Crystal record: Al8Se7S (P3m1)

Al8Se7S was modelled from In8Se7S (P3m1; itself made from InSe by substitution) by replacing In by Al.

Method
PBE+D3(BJ): plane-wave DFT (Quantum ESPRESSO), gave the structure
HSE06@PBE: hybrid DFT (GPAW), at the PBE+D3(BJ) geometry
PET-MAD-S 1.6+D3(BJ): machine-learned potential, relaxed for itself

Computing times, on virtual CPUs of a shared server
Method | k-points | One run
PBE+D3(BJ) (Quantum ESPRESSO) | 8×8×1 | not given
r2SCAN+D3(BJ) (GPAW) | 8×8×1 | 7.9 min on 2 CPUs
HSE06@PBE (GPAW) | 4×4×1 | 76 s on 4 CPUs
PET-MAD-S 1.6+D3(BJ) | n/a | under 1 s on 1 CPU
One run is the wall time to compute the 16-atom cell from scratch, at fixed geometry with those k-points, plus any analysis of its bands, orbitals and charges, which differs between methods.

The formation energy's elemental references include the S8 molecule.

Structure
data_Al8Se7S
_symmetry_space_group_name_H-M 'P3m1'
_symmetry_Int_Tables_number 156
_cell_length_a 3.708
_cell_length_b 3.708
_cell_length_c 32.37
_cell_angle_alpha 90
_cell_angle_beta 90
_cell_angle_gamma 120
loop_
_atom_site_label
_atom_site_fract_x
_atom_site_fract_y
_atom_site_fract_z
S1 0.3333 0.6667 0.4264
Se1 0.3333 0.6667 0.0768
Se2 0 0 0.3287
Se3 0 0 0.1766
Se4 0.3333 0.6667 0.9246
Se5 0.3333 0.6667 0.5728
Se6 0 0 0.8247
Se7 0 0 0.6724
Al1 0.6667 0.3333 0.2923
Al2 0.6667 0.3333 0.2131
Al3 0 0 0.457
Al4 0 0 0.0403
Al5 0.6667 0.3333 0.7881
Al6 0.6667 0.3333 0.7089
Al7 0 0 0.9611
Al8 0 0 0.5363

Properties
Property | PBE+D3(BJ) | HSE06@PBE | PET-MAD-S 1.6+D3(BJ)
Band gap (eV) | 1.17 | 1.86 | n/a
Formation energy (eV/atom) | −0.682 | n/a | −0.837
Volume per atom (Å³) | 24.09 | n/a | 24.49
Bulk modulus (GPa) | n/a | n/a | 37

In PBE+D3(BJ) the gap is indirect; the valence edge is mainly Se p.

Stability
At 0 K, PET-MAD-S 1.6+D3(BJ) finds no imaginary vibration in a supercell of 64 atoms.